Relaxed structures: YbAgBi

Films of YbAgBi were cut with (10-10) or (11-20) faces. Each has the bulk's composition, and bare surfaces. The in-plane lattice was held at the bulk's, and all atoms relaxed.

YbAgBi (P63mc), relaxed in r2SCAN:
{"group": "P6_3mc", "cell": {"a": 4.842, "c": 7.701}, "sites": [["Ag", "2b", "1/3", "2/3", 0.1817], ["Bi", "2b", "1/3", "2/3", 0.781], ["Yb", "2a", 0, 0, 0.0008]]}

YbAgBi (P63mc), relaxed in PBEsol:
{"group": "P6_3mc", "cell": {"a": 4.809, "c": 7.486}, "sites": [["Ag", "2b", "1/3", "2/3", 0.1845], ["Bi", "2b", "1/3", "2/3", 0.7786], ["Yb", "2a", 0, 0, 0.0004]]}

The (10-10) surface of YbAgBi (P63mc), 8.3 Å film, relaxed in r2SCAN:
12
Lattice="4.8412 0 0 0 7.6987 0 0 0 19.945" pbc="T T F"
Bi 0 5.634 6.443
Ag 0 2.808 6.508
Yb 2.421 7.475 7.799
Yb 2.421 3.958 8.016
Bi 0 1.561 9.072
Ag 0 6.071 9.292
Ag 2.421 2.222 10.653
Bi 2.421 5.41 10.873
Yb 0 0.109 11.929
Yb 0 3.625 12.146
Ag 2.421 6.657 13.437
Bi 2.421 1.785 13.502

The (10-10) surface of YbAgBi (P63mc), 8.3 Å film, relaxed in PBEsol:
12
Lattice="4.8099 0 0 0 7.4814 0 0 0 19.945" pbc="T T F"
Bi 0 5.467 6.447
Ag 0 2.621 6.542
Yb 2.405 7.326 7.762
Yb 2.405 3.826 7.975
Bi 0 1.539 9.161
Ag 0 5.952 9.267
Ag 2.405 2.211 10.678
Bi 2.405 5.28 10.784
Yb 0 0.085 11.97
Yb 0 3.585 12.183
Ag 2.405 6.362 13.403
Bi 2.405 1.726 13.498

The (11-20) surface of YbAgBi (P63mc), 9.6 Å film, relaxed in r2SCAN:
24
Lattice="7.6987 0 0 0 8.3851 0 0 0 20.2175" pbc="T T F"
Bi 1.715 1.586 6.263
Bi 5.565 6.799 6.263
Ag 6.509 1.122 6.449
Ag 2.66 7.263 6.449
Yb 7.572 4.128 6.751
Yb 3.723 4.257 6.751
Bi 5.518 2.746 8.815
Bi 1.668 5.639 8.815
Yb 0.073 0.061 8.886
Ag 2.27 2.686 8.901
Ag 6.12 5.699 8.901
Yb 3.923 8.324 8.886
Ag 6.12 1.507 11.317
Yb 3.923 4.131 11.331
Yb 0.073 4.254 11.331
Ag 2.27 6.878 11.317
Bi 1.668 1.447 11.402
Bi 5.518 6.938 11.402
Yb 3.723 0.065 13.466
Yb 7.572 8.321 13.466
Ag 2.66 3.07 13.769
Ag 6.509 5.315 13.769
Bi 5.565 2.607 13.955
Bi 1.715 5.779 13.955

The (11-20) surface of YbAgBi (P63mc), 9.6 Å film, relaxed in PBEsol:
24
Lattice="7.4814 0 0 0 8.331 0 0 0 20.2175" pbc="T T F"
Bi 1.678 1.528 6.316
Bi 5.419 6.803 6.316
Ag 6.239 1.206 6.527
Ag 2.498 7.125 6.527
Yb 7.399 4.127 6.718
Yb 3.658 4.204 6.718
Yb 0.063 0.034 8.869
Ag 2.241 2.696 8.905
Bi 5.371 2.762 8.867
Bi 1.63 5.569 8.867
Ag 5.981 5.635 8.905
Yb 3.803 8.297 8.869
Ag 5.981 1.47 11.312
Yb 3.803 4.132 11.348
Yb 0.063 4.199 11.348
Ag 2.241 6.861 11.312
Bi 1.63 1.404 11.35
Bi 5.371 6.927 11.35
Yb 3.658 0.039 13.5
Yb 7.399 8.292 13.5
Ag 2.498 2.96 13.69
Ag 6.239 5.371 13.69
Bi 5.419 2.638 13.901
Bi 1.678 5.693 13.901
